Magnetic moments of MoMnCoAl (P-43m)

The starting structure is that of VMnCoGa (P-43m), with Ga replaced by Al, and V replaced by Mo.

Method
VASP relaxed the atoms and the lattice in PBE, with PBE PAW potentials (Al, Mn_pv, Co, Mo_pv), a 520 eV cutoff, Gaussian smearing of 0.1 eV and 5×5×5 k-points along the computed cell's own vectors. The spins are collinear and spin–orbit coupling is left out, so no moment has an orbital part. An atom's moment is the part within a sphere round it, so the atoms' moments needn't add up to the cell's. In a test, such moments on V to Ni lay typically 0.2 to 0.4 μB from measured ordered moments.

Computing times, on virtual CPUs of a shared Intel Xeon server
Method | k-points | Work | Runs | Total CPU time
PBE (VASP) | 5×5×5 | 1 cell of 16 atoms, relaxed | 4 | 60 min
A total includes any relaxation, mostly from another method's geometry, and further runs for band edges, spin states, other properties or references, whose cells and meshes can differ.

The PBE formation energy is against the pure elements, each relaxed by the same method, and has no fitted corrections. In a test on known compounds, such values lay typically 0.05 eV per atom from measured enthalpies, and over 0.18 in one case of ten. It doesn't show whether the crystal is stable against other compounds.

Structure
The crystal is cubic, P-43m (No. 215), with a = 5.873 Å. These and the sites are of the conventional cell, and the computed one has 16 atoms.

Element | Site | Position | Spin moment in PBE (μB)
Al | 4e | 0.2446, 0.2446, 0.7554 | 0.00
Mn | 3c | 0, 1/2, 1/2 | −0.17
Mn | 1b | 1/2, 1/2, 1/2 | −0.57
Co | 1a | 0, 0, 0 | 0.93
Co | 3d | 0, 0, 1/2 | 0.96
Mo | 4e | 0.2568, 0.2568, 0.2568 | 0.26

Results
Property | Method and value
Net spin moment of the 16-atom cell | PBE gives 3.61 μB
Formation energy | PBE gives −0.227 eV/atom
Volume | PBE gives 12.66 Å³ per atom

In PBE the state given has antiparallel spins that don't cancel, and no gap or one of under 0.1 eV. Its spins started with sizes of 4 μB on Mn and 2.5 μB on Co. The crystal was first relaxed from a start with parallel spins, and two other patterns of signs were then tried at that geometry. Both ended with much the same moments as the first. An order that wasn't tried may lie lower. The relaxation kept the symmetry of the atoms and their starting spins. Any distortions of under 0.02 Å were then averaged out.